Relaxed structures: Au3In

In Au3In, a fraction x of the Au atoms was replaced by Ag. Every composition used one cell of 8 atoms with 6 of these sites, and the atoms and the lattice relaxed.

Au3In (Fmmm), relaxed in PBEsol (VASP):
{"group": "Fmmm", "cell": {"a": 5.798, "b": 5.824, "c": 8.481}, "sites": [["Au", "4a", 0, 0, 0], ["Au", "8f", 0.25, 0.25, 0.25], ["In", "4b", 0, 0, 0.5]]}

AgAu2In (F222), relaxed in PBEsol (VASP):
{"group": "F222", "cell": {"a": 5.773, "b": 5.795, "c": 8.519}, "sites": [["Ag", "4c", 0.25, 0.25, 0.25], ["Au", "4a", 0, 0, 0], ["Au", "4d", 0.25, 0.25, 0.75], ["In", "4b", 0, 0, 0.5]]}

Ag3In (Fmmm), relaxed in PBEsol (VASP):
{"group": "Fmmm", "cell": {"a": 5.81, "b": 5.823, "c": 8.383}, "sites": [["Ag", "4a", 0, 0, 0], ["Ag", "8f", 0.25, 0.25, 0.25], ["In", "4b", 0, 0, 0.5]]}
